Relaxed structures: ScBiSb2Se3Te3

In a sheet of ScBiSb2Se3Te3, one Sb atom in 4 (next to 2 Se and 4 Te) was replaced by Sn or Pb. All runs used one cell of 20 atoms, in which the atoms and the in-plane lattice relaxed.

A sheet of ScBiSb2Se3Te3, relaxed in PBE (VASP):
20
Lattice="4.1544 7.2733 0 -8.3088 0 0 0 0 20.2491" pbc="T T F"
Te -4.154 4.908 6.501
Te 0 4.908 6.501
Se -6.232 1.159 6.845
Se -2.077 1.159 6.845
Bi -4.154 2.434 8.342
Bi 0 2.434 8.342
Sb -2.077 6.063 8.332
Sb 2.077 6.063 8.332
Se -2.077 3.767 10.386
Se 2.077 3.767 10.386
Te -4.154 7.193 10.365
Te 0 7.193 10.365
Sc -4.154 4.733 12.049
Sc 0 4.733 12.049
Sb -6.232 1.236 12.38
Sb -2.077 1.236 12.38
Se -4.154 2.564 13.675
Se 0 2.564 13.675
Te -2.077 5.947 13.747
Te 2.077 5.947 13.747

A sheet of ScBiSb2Se3Te3, relaxed in SCAN (GPAW):
20
Lattice="4.1164 7.2047 0 -8.2328 0 0 0 0 20.2491" pbc="T T F"
Te -4.116 4.87 6.535
Te 0 4.87 6.535
Se -6.175 1.151 6.856
Se -2.058 1.151 6.856
Bi -4.116 2.415 8.332
Bi 0 2.415 8.332
Sb -2.058 6.009 8.361
Sb 2.058 6.009 8.361
Se -2.058 3.729 10.382
Se 2.058 3.729 10.382
Te -4.116 7.143 10.361
Te 0 7.143 10.361
Sc -4.116 4.684 12.035
Sc 0 4.684 12.035
Sb -6.175 1.205 12.368
Sb -2.058 1.205 12.368
Se -4.116 2.532 13.657
Se 0 2.532 13.657
Te -2.058 5.887 13.736
Te 2.058 5.887 13.736

Sn substituting for Sb (next to 2 Se and 4 Te) in a sheet of ScBiSb2Se3Te3, 1 in 4, spin-polarized, relaxed in PBE (VASP):
20
Lattice="4.1466 7.292 0 -8.2931 0 0 0 0 20.2491" pbc="T T F"
Te -4.127 4.917 6.515
Te -0.02 4.917 6.515
Se -6.22 1.167 6.847
Se -2.073 1.267 6.84
Bi -4.148 2.467 8.349
Bi 0.002 2.467 8.349
Sb -2.073 6.084 8.318
Sn 2.073 6.146 8.292
Te -4.144 7.175 10.344
Te -0.003 7.175 10.344
Se -2.073 3.769 10.386
Se 2.073 3.783 10.416
Sc -4.146 4.721 12.052
Sc -0.001 4.721 12.052
Sb -6.22 1.232 12.387
Sb -2.073 1.209 12.389
Se -4.122 2.55 13.671
Se -0.025 2.55 13.671
Te -2.073 5.95 13.744
Te 2.073 5.948 13.764

Pb substituting for Sb (next to 2 Se and 4 Te) in a sheet of ScBiSb2Se3Te3, 1 in 4, spin-polarized, relaxed in PBE (VASP):
20
Lattice="4.1534 7.3128 0 -8.3068 0 0 0 0 20.2491" pbc="T T F"
Te -4.049 4.883 6.448
Te -0.105 4.883 6.448
Se -6.23 1.183 6.848
Se -2.077 1.361 6.793
Pb 2.077 6.139 8.243
Bi -4.133 2.485 8.338
Bi -0.02 2.485 8.338
Sb -2.077 6.105 8.275
Se -2.077 3.791 10.384
Te -4.101 7.224 10.409
Te -0.053 7.224 10.409
Se 2.077 3.722 10.505
Sc -4.166 4.734 12.05
Sc 0.013 4.734 12.05
Sb -6.23 1.212 12.418
Sb -2.077 1.217 12.393
Se -4.125 2.573 13.678
Se -0.029 2.573 13.678
Te -2.077 5.933 13.769
Te 2.077 5.98 13.773
